Computed properties of Ga5N3PAs (R3m)

The starting structure is that of GaN (F-43m), with 1/5 of the N replaced by P and 1/5 of the N replaced by As in one ordered arrangement.

We optimised the atoms and lattice with plane-wave r2SCAN in VASP, keeping the symmetry. For comparison we relaxed it with PBEsol (VASP) and the machine-learned potential PET-MAD-S 1.6.

Computing times, on virtual CPUs of a shared Intel Xeon server
Method | k-points | One run
r2SCAN (VASP) | 11×11×11 | 4 min on 8 CPUs
PBEsol (VASP) | 11×11×11 | 3.2 min on 6 CPUs
LAK (VASP) | 11×11×11 | 8.5 min on 6 CPUs
rMS-RPBEl (VASP) | 11×11×11 | 6.4 min on 6 CPUs
HSE06 (VASP) | 10×10×10 | 8.3 h on 16 CPUs
PET-MAD-S 1.6 | n/a | under 1 s on 1 CPU
One run is the wall time to compute the 10-atom cell from scratch, at fixed geometry with those k-points, plus any analysis of its bands, orbitals and charges, which differs between methods. HSE06 (VASP) takes its exact exchange from every second k-point along each axis.

The formation energy's elemental references include orthorhombic P. The density of states is a broadened average over interpolated bands, and can be 20% or more from the value at the Fermi level itself.

data_Ga5N3PAs
_symmetry_space_group_name_H-M 'R3m'
_symmetry_Int_Tables_number 160
_cell_length_a 3.473
_cell_length_b 3.473
_cell_length_c 43.302
_cell_angle_alpha 90
_cell_angle_beta 90
_cell_angle_gamma 120
loop_
_atom_site_label
_atom_site_fract_x
_atom_site_fract_y
_atom_site_fract_z
N1 0 0 0.6493
N2 0 0 0.2578
N3 0 0 0.0408
P1 0 0 0.8563
Ga1 0 0 0.9955
Ga2 0 0 0.6042
Ga3 0 0 0.2128
Ga4 0 0 0.8033
Ga5 0 0 0.3867
As1 0 0 0.4434

Method | Formation energy (eV/atom) | Volume per atom (Å³) | Bulk modulus (GPa) | Density of states at E_F (states/eV per atom)
r2SCAN | −0.291 | 15.07 | n/a | 0.04
PBEsol | −0.231 | 14.97 | n/a | 0.07
PET-MAD-S 1.6 | −0.298 | 14.95 | 120 | n/a

It has no band gap in r2SCAN. It has none in HSE06 either. With 15×15×15 k-points in place of 11×11×11, r2SCAN gives a density of states at E_F of 0.07 states/eV per atom.

At 0 K, PET-MAD-S 1.6 finds no imaginary vibration in a supercell of 40 atoms.